Hexagonal Mn3Si from first principles

Mn3Si was built from Mn3Ge (P63/mmc) by replacing Ge by Si.

How was it computed?
Structure relaxed by PBEsol in the program VASP. Also run on that structure: the hybrid HSE06 (our DFT code).

Computing times, on virtual CPUs of a shared AMD EPYC server
Method | k-points | One run
PBEsol (VASP) | 9×9×9 | not given
SCAN+rVV10 (VASP) | 9×9×9 | not given
r2SCAN (our DFT code) | 9×9×9 | 80 s on 4 CPUs
HSE06 (our DFT code) | 7×7×7 | 51 s on 8 CPUs
HISS (our DFT code) | 7×7×7 | 2.1 min on 8 CPUs
PBEsol+DMFT (w2dynamics) | 12×10×10 | not given
One run is the wall time to compute the 8-atom cell from scratch, at fixed geometry with those k-points, plus any analysis of its bands, orbitals and charges, which differs between methods. DMFT's k-points and times are for primitive cells, which can have fewer atoms, and one run covers its bands and all the iterations of its loop.

The formation energy's elemental references include antiferromagnetic fcc Mn. The anisotropy is the energy with the spins across an axis, as a mean over such directions, less that with them along it. Here that axis is the crystal's main axis of symmetry. It is the spin-orbit part alone, with no dipolar or shape energy, for a perfectly ordered crystal at 0 K, from the magnetic force theorem on a finer k-mesh than the one listed (in the first method, 15×15×16). In tests on 17 metals, PBEsol gave the measured sign for 16, but came within a factor of two for only 10. HSE06 tends to make a metal's bands too wide and its moments too large, so a GGA is often nearer to measurement. Bulk Mn3Si was computed with parallel spins. At its relaxed geometry under PBEsol, one antiparallel start ends about 30 meV per magnetic atom lower, so the moment, gap and stability given are not the ground state's.

What does the calculation predict?
Property | PBEsol | HSE06
Formation energy (eV/atom) | −0.271 | n/a
Spin moment per atom (μB) | 0.99 | 2.38
Volume per atom (Å³) | 10.93 | n/a
Magnetocrystalline anisotropy (positive for an easy axis), in meV/atom | −0.134 | n/a

It has no band gap in PBEsol, and the states at the Fermi level are mainly Mn d. It has none in HSE06 or HISS either. LDA in our DFT code disagrees on the spin moment per atom, giving 0.25 μB. Dynamical mean-field theory (PBEsol+DMFT in w2dynamics; U = 6 eV and J = 0.76 eV on Mn d) describes the paramagnet at 600 K. Such results depend on U and J. The paramagnet is a metal whose quasiparticles are damped, so its mass enhancement is rough. It has a mass enhancement of 2.6 and unscreened d moments of up to 1.2 μB.

What has been measured?
A sample of this composition has been made, with a cell that fits Fm-3m (Pfleiderer et al., 2002).

What is known of its stability?
At 0 K, PBEsol finds no imaginary vibration at the zone centre.

Where are the atoms?
The crystal is hexagonal (P63/mmc). Its primitive cell in fractional coordinates:
a, b, c = 4.998, 4.998, 4.043 Å; α, β, γ = 90°, 90°, 120°
Mn 0.8358 0.6717 0.75
Mn 0.1642 0.3283 0.25
Mn 0.1642 0.8358 0.25
Mn 0.8358 0.1642 0.75
Mn 0.3283 0.1642 0.75
Mn 0.6717 0.8358 0.25
Si 0.3333 0.6667 0.75
Si 0.6667 0.3333 0.25